Relaxed structures: GaAlInN3

One point defect at a time was put into GaAlInN3: Ga vacancy; Al-on-Ga antisite; N interstitial. The perfect cell has 24 atoms. Its lattice was held, and the atoms relaxed.

A neutral Ga vacancy in GaAlInN3 (P3m1), 24-atom cell, spin-polarized, relaxed in PBEsol (VASP):
{"group": "P3m1", "cell": {"a": 6.091, "c": 7.53}, "sites": [["Al", "1c", "2/3", "1/3", 0.3296], ["Al", "3d", 0.1605, 0.321, 0.313], ["Ga", "3d", 0.5013, 0.0026, 0.0146], ["In", "1b", "1/3", "2/3", 0.6515], ["In", "3d", 0.3291, 0.1646, 0.6714], ["N", "1a", 0, 0, 0.4709], ["N", "1b", "1/3", "2/3", 0.1767], ["N", "1c", "2/3", "1/3", 0.8573], ["N", "3d", 0.1772, 0.3544, 0.8465], ["N", "3d", 0.3494, 0.1747, 0.1824], ["N", "3d", 0.5011, 0.0021, 0.4732]]}

A neutral Al-on-Ga antisite in GaAlInN3 (P3m1), 24-atom cell, relaxed in PBEsol (VASP):
{"group": "P3m1", "cell": {"a": 6.091, "c": 7.53}, "sites": [["Al", "1a", 0, 0, 0.0113], ["Al", "1c", "2/3", "1/3", 0.3233], ["Al", "3d", 0.1666, 0.3332, 0.3246], ["Ga", "3d", 0.0002, 0.5001, 0.0104], ["In", "1b", "1/3", "2/3", 0.6668], ["In", "3d", 0.3332, 0.1666, 0.6637], ["N", "1a", 0, 0, 0.4717], ["N", "1b", "1/3", "2/3", 0.1741], ["N", "1c", "2/3", "1/3", 0.8548], ["N", "3d", 0.0002, 0.5001, 0.4711], ["N", "3d", 0.164, 0.328, 0.8575], ["N", "3d", 0.3281, 0.1641, 0.172]]}

A neutral N interstitial in GaAlInN3 (P3m1), 24-atom cell, relaxed in PBEsol (VASP):
25
Lattice="6.0912 0 0 -3.0456 5.2751 0 0 0 7.5298" pbc="T T T"
Ga -1.464 2.604 0.035
Ga 0.124 5.203 0.002
N 1.028 1.165 0.98
N 4.618 0.852 1.289
N 0.048 3.487 1.289
N 3.113 3.478 1.265
N 2.087 0.553 1.491
Al -0.029 1.775 2.437
Al 1.613 4.344 2.399
Al 3.208 1.748 2.455
Al -1.433 4.261 2.455
N -1.465 2.604 3.505
N 1.62 2.565 3.477
N -2.934 5.228 3.477
N 0.169 5.178 3.628
In 1.582 0.845 4.947
In 3.109 3.48 4.945
In 4.629 0.843 4.952
In 0.062 3.483 4.952
N -0.043 1.783 6.247
N 3.067 1.737 6.404
N -1.493 4.388 6.404
N 1.582 4.361 6.413
Ga 1.586 2.694 7.495
Ga 3.028 5.193 7.495
